Relaxed structures: Sr6ZrO8

The amount of S in Sr6ZrO8 was varied, by putting it in place of one O atom (6-fold site) in cells of 60 and 15 atoms. In each cell the atoms and the lattice relaxed.

Sr6ZrO8 (Fm-3m), relaxed in HSE06 (VASP):
{"group": "Fm-3m", "cell": {"a": 10.149}, "sites": [["O", "8c", 0.25, 0.25, 0.25], ["O", "24e", 0, 0, 0.2104], ["Sr", "24d", 0, 0.25, 0.25], ["Zr", "4a", 0, 0, 0]]}

Sr6ZrO8 (Fm-3m), relaxed in vdW-DF2 (VASP):
{"group": "Fm-3m", "cell": {"a": 10.362}, "sites": [["O", "8c", 0.25, 0.25, 0.25], ["O", "24e", 0, 0, 0.2109], ["Sr", "24d", 0, 0.25, 0.25], ["Zr", "4a", 0, 0, 0]]}

S substituting for O (6-fold site) in Sr6ZrO8 (Fm-3m), 3.12% S, relaxed in HSE06 (VASP):
{"group": "P-43m", "cell": {"a": 10.226}, "sites": [["O", "1b", 0.5, 0.5, 0.5], ["O", "3c", 0, 0.5, 0.5], ["O", "3d", 0, 0, 0.5], ["O", "12i", 0.0417, 0.2528, 0.2528], ["O", "12i", 0.2505, 0.2505, 0.4607], ["S", "1a", 0, 0, 0], ["Sr", "6f", 0, 0, 0.2655], ["Sr", "6g", 0.251, 0.5, 0.5], ["Sr", "12h", 0, 0.2529, 0.5], ["Zr", "4e", 0.2502, 0.2502, 0.2502]]}

S substituting for O (6-fold site) in Sr6ZrO8 (Fm-3m), 3.12% S, relaxed in PBEsol (VASP):
{"group": "P-43m", "cell": {"a": 10.168}, "sites": [["O", "1b", 0.5, 0.5, 0.5], ["O", "3c", 0, 0.5, 0.5], ["O", "3d", 0, 0, 0.5], ["O", "12i", 0.0404, 0.2526, 0.2526], ["O", "12i", 0.2504, 0.2504, 0.4616], ["S", "1a", 0, 0, 0], ["Sr", "6f", 0, 0, 0.2652], ["Sr", "6g", 0.2509, 0.5, 0.5], ["Sr", "12h", 0, 0.2527, 0.5], ["Zr", "4e", 0.2501, 0.2501, 0.2501]]}

S substituting for O (6-fold site) in Sr6ZrO8 (Fm-3m), 3.12% S, relaxed in r2SCAN (VASP):
{"group": "P-43m", "cell": {"a": 10.24}, "sites": [["O", "1b", 0.5, 0.5, 0.5], ["O", "3c", 0, 0.5, 0.5], ["O", "3d", 0, 0, 0.5], ["O", "12i", 0.0412, 0.2527, 0.2527], ["O", "12i", 0.2504, 0.2504, 0.461], ["S", "1a", 0, 0, 0], ["Sr", "6f", 0, 0, 0.2654], ["Sr", "6g", 0.251, 0.5, 0.5], ["Sr", "12h", 0, 0.2528, 0.5], ["Zr", "4e", 0.2501, 0.2501, 0.2501]]}

S substituting for O (6-fold site) in Sr6ZrO8 (Fm-3m), 3.12% S, relaxed in vdW-DF2 (VASP):
{"group": "P-43m", "cell": {"a": 10.439}, "sites": [["O", "1b", 0.5, 0.5, 0.5], ["O", "3c", 0, 0.5, 0.5], ["O", "3d", 0, 0, 0.5], ["O", "12i", 0.0411, 0.2527, 0.2527], ["O", "12i", 0.2505, 0.2505, 0.4612], ["S", "1a", 0, 0, 0], ["Sr", "6f", 0, 0, 0.265], ["Sr", "6g", 0.251, 0.5, 0.5], ["Sr", "12h", 0, 0.2529, 0.5], ["Zr", "4e", 0.2502, 0.2502, 0.2502]]}

S substituting for O (6-fold site) in Sr6ZrO8 (Fm-3m), 12.5% S, relaxed in HSE06 (VASP):
{"group": "F-43m", "cell": {"a": 10.44}, "sites": [["O", "4c", 0.25, 0.25, 0.25], ["O", "24f", 0, 0, 0.2069], ["S", "4d", 0.25, 0.25, 0.75], ["Sr", "24g", 0.0111, 0.25, 0.25], ["Zr", "4a", 0, 0, 0]]}

S substituting for O (6-fold site) in Sr6ZrO8 (Fm-3m), 12.5% S, relaxed in PBEsol (VASP):
{"group": "F-43m", "cell": {"a": 10.378}, "sites": [["O", "4c", 0.25, 0.25, 0.25], ["O", "24f", 0, 0, 0.208], ["S", "4d", 0.25, 0.25, 0.75], ["Sr", "24g", 0.0111, 0.25, 0.25], ["Zr", "4a", 0, 0, 0]]}

S substituting for O (6-fold site) in Sr6ZrO8 (Fm-3m), 12.5% S, relaxed in r2SCAN (VASP):
{"group": "F-43m", "cell": {"a": 10.456}, "sites": [["O", "4c", 0.25, 0.25, 0.25], ["O", "24f", 0, 0, 0.2073], ["S", "4d", 0.25, 0.25, 0.75], ["Sr", "24g", 0.0113, 0.25, 0.25], ["Zr", "4a", 0, 0, 0]]}

S substituting for O (6-fold site) in Sr6ZrO8 (Fm-3m), 12.5% S, relaxed in vdW-DF2 (VASP):
{"group": "F-43m", "cell": {"a": 10.657}, "sites": [["O", "4c", 0.25, 0.25, 0.25], ["O", "24f", 0, 0, 0.2075], ["S", "4d", 0.25, 0.25, 0.75], ["Sr", "24g", 0.0107, 0.25, 0.25], ["Zr", "4a", 0, 0, 0]]}
